Computed properties of VOSe (Cmmm)

The starting structure is that of VO2 (P4_2/mnm), with half of the O replaced by Se in one ordered arrangement.

Method
The geometry is from PBEsol (Quantum ESPRESSO, 40 Ry cutoff) under symmetry constraints.

Computing times, on virtual CPUs of a shared server
Method | k-points | One run
PBEsol (Quantum ESPRESSO) | 7×7×12 | 3.3 min on 8 CPUs
One run is the wall time to compute the 6-atom cell from scratch, at fixed geometry with those k-points, plus any analysis of its bands, orbitals and charges, which differs between methods.

A machine-learned potential finds that this structure, once disturbed, distorts and gains at least 14 meV per atom. The density of states is a broadened average over interpolated bands, and can be 20% or more from the value at the Fermi level itself. Bulk VOSe was computed with parallel spins. At its relaxed geometry under PBEsol, one antiparallel start ends about 60 meV per magnetic atom higher, and no other order was tried.

Properties
Method | Formation energy (eV/atom) | Spin moment per atom (μB) | Volume per atom (Å³) | Density of states at E_F (states/eV per atom)
PBEsol | −1.440 | 0.33 | 13.91 | 0.47

It has no band gap in PBEsol, and the states at the Fermi level are mainly V d. The machine-learned potential PET-OMat-S has no result, as it relaxes the parent to another structure.

Structure
data_VOSe
_symmetry_space_group_name_H-M 'Cmmm'
_symmetry_Int_Tables_number 65
_cell_length_a 6.411
_cell_length_b 8.906
_cell_length_c 2.923
_cell_angle_alpha 90
_cell_angle_beta 90
_cell_angle_gamma 90
loop_
_atom_site_label
_atom_site_fract_x
_atom_site_fract_y
_atom_site_fract_z
O1 0.1981 0 0.5
V1 0 0 0
V2 0 0.5 0.5
Se1 0 0.2832 0